Relaxed structures: CaRhSb2

Films of CaRhSb2 with (100) faces were cut to different thicknesses. Each has the bulk's composition, and bare surfaces. Indices refer to the conventional cell of the ordered crystal (P4/nmm). The in-plane lattice was held at the bulk's, and all atoms relaxed.

CaRhSb2 (P4/nmm), relaxed in BLYP (SIESTA):
{"group": "P4/nmm", "origin": 2, "cell": {"a": 4.55, "c": 10.246}, "sites": [["Ca", "2c", 0.25, 0.25, 0.7505], ["Rh", "2a", 0.25, 0.75, 0], ["Sb", "2b", 0.25, 0.75, 0.5], ["Sb", "2c", 0.25, 0.25, 0.1423]]}

The (100) surface of CaRhSb2 (P4/nmm), 4.3 Å film, relaxed in r2SCAN (VASP):
8
Lattice="4.3623 0 0 0 10.177 0 0 0 15.1611" pbc="T T F"
Sb 0 0.684 5.844
Sb 2.181 5.177 6.598
Rh 2.181 9.935 6.75
Ca 0 7.791 7.095
Ca 2.181 2.386 8.066
Rh 0 0.242 8.411
Sb 0 5 8.563
Sb 2.181 9.493 9.317

The (100) surface of CaRhSb2 (P4/nmm), 4.3 Å film, relaxed in PBEsol (VASP):
8
Lattice="4.3221 0 0 0 9.8743 0 0 0 15.1611" pbc="T T F"
Sb 0 0.897 5.936
Sb 2.161 4.925 6.598
Rh 2.161 9.712 6.731
Ca 0 7.587 6.841
Ca 2.161 2.287 8.32
Rh 0 0.162 8.43
Sb 0 4.949 8.563
Sb 2.161 8.977 9.225

The (100) surface of CaRhSb2 (P4/nmm), 6.5 Å film, relaxed in r2SCAN (VASP):
12
Lattice="4.3623 0 0 0 10.177 0 0 0 17.3221" pbc="T T F"
Sb 0 1.16 6.326
Ca 0 7.881 6.253
Sb 2.181 5.391 6.505
Rh 2.181 10.15 6.762
Ca 2.181 2.538 8.661
Sb 0 5.122 8.661
Sb 2.181 8.478 8.661
Rh 0 10.003 8.661
Rh 2.181 10.15 10.56
Sb 2.181 5.391 10.817
Sb 0 1.16 10.996
Ca 0 7.881 11.069

The (100) surface of CaRhSb2 (P4/nmm), 6.5 Å film, relaxed in PBEsol (VASP):
12
Lattice="4.3221 0 0 0 9.8743 0 0 0 17.3221" pbc="T T F"
Ca 0 7.69 6.222
Sb 0 1.188 6.361
Sb 2.161 5.219 6.523
Rh 2.161 9.843 6.792
Ca 2.161 2.419 8.661
Sb 0 4.967 8.661
Sb 2.161 8.118 8.661
Rh 0 9.682 8.661
Rh 2.161 9.843 10.53
Sb 2.161 5.219 10.799
Sb 0 1.188 10.961
Ca 0 7.69 11.1

The (100) surface of CaRhSb2 (P4/nmm), 6.5 Å film, relaxed in BLYP (SIESTA):
12
Lattice="4.5497 0 0 0 10.2491 0 0 0 17.3221" pbc="T T F"
Sb 0 1.152 6.186
Ca 0 7.953 6.26
Sb 2.275 5.498 6.425
Rh 2.275 0.017 6.746
Ca 2.275 2.416 8.661
Sb 0 5.071 8.661
Sb 2.275 8.497 8.661
Rh 0 10.117 8.661
Rh 2.275 0.017 10.577
Sb 2.275 5.498 10.897
Sb 0 1.152 11.136
Ca 0 7.953 11.062

The (100) surface of CaRhSb2 (P4/nmm), 8.6 Å film, relaxed in BLYP (SIESTA):
16
Lattice="4.5497 0 0 0 10.2491 0 0 0 19.4832" pbc="T T F"
Sb 0 0.599 5.944
Sb 2.275 4.954 6.208
Ca 0 7.621 6.417
Rh 2.275 9.733 6.695
Ca 2.275 2.183 7.922
Sb 0 4.936 8.213
Rh 0 10.013 8.647
Sb 2.275 8.551 9.025
Sb 0 1.699 10.458
Rh 2.275 0.236 10.836
Sb 2.275 5.313 11.27
Ca 0 8.067 11.561
Rh 0 0.517 12.788
Ca 2.275 2.628 13.066
Sb 0 5.295 13.275
Sb 2.275 9.65 13.539

The (100) surface of CaRhSb2 (P4/nmm), 10.8 Å film, relaxed in r2SCAN (VASP):
20
Lattice="4.3623 0 0 0 10.177 0 0 0 21.6442" pbc="T T F"
Sb 0 1.059 6.244
Sb 2.181 5.364 6.426
Ca 0 7.897 6.416
Rh 2.181 10.116 6.827
Ca 2.181 2.594 8.281
Sb 0 5.106 8.471
Rh 0 10.16 8.778
Sb 2.181 8.668 8.862
Rh 2.181 0.162 10.822
Sb 0 1.608 10.822
Sb 2.181 4.926 10.822
Ca 0 7.391 10.822
Sb 2.181 8.668 12.782
Rh 0 10.16 12.866
Sb 0 5.106 13.173
Ca 2.181 2.594 13.363
Rh 2.181 10.116 14.817
Sb 2.181 5.364 15.218
Ca 0 7.897 15.228
Sb 0 1.059 15.4

The (100) surface of CaRhSb2 (P4/nmm), 10.8 Å film, relaxed in PBEsol (VASP):
20
Lattice="4.3221 0 0 0 9.8743 0 0 0 21.6442" pbc="T T F"
Sb 0 1.128 6.312
Ca 0 7.692 6.387
Sb 2.161 5.185 6.479
Rh 2.161 9.826 6.843
Ca 2.161 2.483 8.385
Sb 0 4.976 8.524
Sb 2.161 8.304 8.828
Rh 0 9.83 8.784
Rh 2.161 0.088 10.822
Sb 0 1.58 10.822
Sb 2.161 4.8 10.822
Ca 0 7.249 10.822
Sb 2.161 8.304 12.816
Rh 0 9.83 12.86
Sb 0 4.976 13.12
Ca 2.161 2.483 13.259
Rh 2.161 9.826 14.801
Sb 2.161 5.185 15.165
Sb 0 1.128 15.332
Ca 0 7.692 15.257

The (100) surface of CaRhSb2 (P4/nmm), 10.8 Å film, relaxed in BLYP (SIESTA):
20
Lattice="4.5497 0 0 0 10.2491 0 0 0 21.6442" pbc="T T F"
Sb 0 1.064 6.047
Sb 2.275 5.46 6.245
Ca 0 7.965 6.328
Rh 2.275 10.197 6.689
Ca 2.275 2.568 8.162
Sb 0 5.112 8.344
Rh 0 10.235 8.696
Sb 2.275 8.712 8.798
Rh 2.275 0.176 10.822
Sb 0 1.65 10.822
Sb 2.275 4.957 10.822
Ca 0 7.427 10.822
Sb 2.275 8.712 12.846
Rh 0 10.235 12.949
Sb 0 5.112 13.3
Ca 2.275 2.568 13.482
Rh 2.275 10.197 14.956
Ca 0 7.965 15.316
Sb 2.275 5.46 15.399
Sb 0 1.064 15.597
